Relaxed structures: ZrTi2N3

One point defect at a time was put into ZrTi2N3: N vacancy (next to 2 Ti and 4 Zr); Ti vacancy; Zr vacancy. The perfect cell has 30 atoms. Its lattice was held, and the atoms relaxed.

A neutral N vacancy (next to 2 Ti and 4 Zr) in ZrTi2N3 (I4/mmm), 30-atom cell, relaxed in PBEsol (Quantum ESPRESSO):
{"group": "I4/m", "cell": {"a": 6.882, "c": 13.003}, "sites": [["N", "4e", 0, 0, 0.1689], ["N", "8h", 0.0991, 0.6975, 0], ["N", "16i", 0.1015, 0.7014, 0.3295], ["Ti", "4e", 0, 0, 0.3214], ["Ti", "16i", 0.0984, 0.696, 0.1725], ["Zr", "2a", 0, 0, 0], ["Zr", "8h", 0.1024, 0.6981, 0.5]]}

A neutral Ti vacancy in ZrTi2N3 (I4/mmm), 30-atom cell, relaxed in PBEsol (Quantum ESPRESSO):
{"group": "I4", "cell": {"a": 6.882, "c": 13.003}, "sites": [["N", "2a", 0, 0, 0.1116], ["N", "2a", 0, 0, 0.4277], ["N", "2a", 0, 0, 0.7666], ["N", "8c", 0.0992, 0.7007, 0.6001], ["N", "8c", 0.1008, 0.7009, 0.2703], ["N", "8c", 0.1028, 0.6878, 0.9295], ["Ti", "2a", 0, 0, 0.2756], ["Ti", "8c", 0.0927, 0.711, 0.7755], ["Ti", "8c", 0.1198, 0.6925, 0.4265], ["Zr", "2a", 0, 0, 0.5922], ["Zr", "8c", 0.0988, 0.7025, 0.098]]}
